Ta2WSnTe8 (P3m1)

Ta2WSnTe8 was built from Ta2WMoSe8 (P3m1; itself made from WSe2 by substitution) by replacing Mo by Sn, then replacing Se by Te.

r2SCAN+rVV10: meta-GGA DFT (our DFT code), gave the structure
HSE06: hybrid DFT (our DFT code), at the r2SCAN+rVV10 geometry

Computing times, on virtual CPUs of a shared AMD EPYC server
Method | k-points | One run
r2SCAN+rVV10 (our DFT code) | 10×10×1 | 62 s on 2 CPUs
r2SCAN+rVV10 (VASP) | 10×10×1 | not given
HSE06 (our DFT code) | 10×10×1 | 96 s on 8 CPUs
One run is the wall time to compute the 12-atom cell from scratch, at fixed geometry with those k-points, plus any analysis of its bands, orbitals and charges, which differs between methods.

HSE06 tends to make a metal's bands too wide and its moments too large, so a GGA is often nearer to measurement. The density of states is a broadened average over interpolated bands, and can be 20% or more from the value at the Fermi level itself.

data_Ta2WSnTe8
_symmetry_space_group_name_H-M 'P3m1'
_symmetry_Int_Tables_number 156
_cell_length_a 3.667
_cell_length_b 3.667
_cell_length_c 28.919
_cell_angle_alpha 90
_cell_angle_beta 90
_cell_angle_gamma 120
loop_
_atom_site_label
_atom_site_fract_x
_atom_site_fract_y
_atom_site_fract_z
Te1 0.3333 0.6667 0.445
Te2 0.6667 0.3333 0.1987
Te3 0.3333 0.6667 0.3191
Te4 0.6667 0.3333 0.0504
Te5 0.3333 0.6667 0.928
Te6 0.6667 0.3333 0.6887
Te7 0.3333 0.6667 0.8069
Te8 0.6667 0.3333 0.563
Sn1 0.3333 0.6667 0.1247
Ta1 0.6667 0.3333 0.3821
Ta2 0.3333 0.6667 0.6259
W1 0.6667 0.3333 0.8674

Formation energy (eV/atom): r2SCAN+rVV10 gives −0.173
Volume per atom (Å³): r2SCAN+rVV10 gives 28.06
Density of states within 0.4 eV of E_F (states/eV per atom): r2SCAN+rVV10 gives 0.53, HSE06 gives 0.46
Highest phonon at Γ (cm⁻¹): r2SCAN+rVV10 gives 234

It has no band gap in r2SCAN+rVV10, and the states at the Fermi level are mainly Ta d and Te p. It has none in HSE06 either. Local-orbital LDA in the program SIESTA disagrees on the volume per atom, giving 25.91 Å³.

At 0 K, r2SCAN+rVV10 finds no imaginary vibration at the zone centre, though rVV10 in our DFT code finds a vibration that is very soft or unstable.